Relaxed structures: Co2NiSi6

Films of Co2NiSi6 with (100) faces were cut to different thicknesses. Each has the bulk's composition, and bare surfaces. Indices refer to the conventional cell of the ordered crystal (I4/mmm). On the cubic axes of the simpler crystal in which Co and Ni aren't told apart, (100) is of the type {110}. The in-plane lattice was held at the bulk's, and all atoms relaxed.

The (100) surface of Co2NiSi6 (I4/mmm), 7.6 Å film, relaxed in PBE (VASP):
36
Lattice="16.1208 0 0 0 3.7988 0 0 0 18.6981" pbc="T T F"
Ni 8.06 1.899 6.33
Si 6.602 0 6.416
Si 9.518 0 6.416
Si 1.261 0 6.53
Si 4.048 0 6.532
Si 12.073 0 6.532
Si 14.86 0 6.53
Co 2.669 1.899 6.5
Co 13.452 1.899 6.5
Si 6.71 1.899 8.242
Si 9.41 1.899 8.242
Co 5.402 0 8.427
Co 10.719 0 8.427
Si 1.38 1.899 8.364
Si 4.015 1.899 8.388
Si 12.106 1.899 8.388
Si 14.74 1.899 8.364
Ni 0 0 8.561
Ni 8.06 1.899 10.138
Si 4.046 0 10.31
Si 6.68 0 10.334
Si 9.441 0 10.334
Si 12.075 0 10.31
Co 2.658 1.899 10.271
Co 13.463 1.899 10.271
Si 1.35 0 10.456
Si 14.771 0 10.456
Co 5.391 0 12.198
Co 10.729 0 12.198
Si 4.013 1.899 12.166
Si 6.8 1.899 12.168
Si 9.321 1.899 12.168
Si 12.108 1.899 12.166
Si 1.458 1.899 12.282
Si 14.663 1.899 12.282
Ni 0 0 12.369
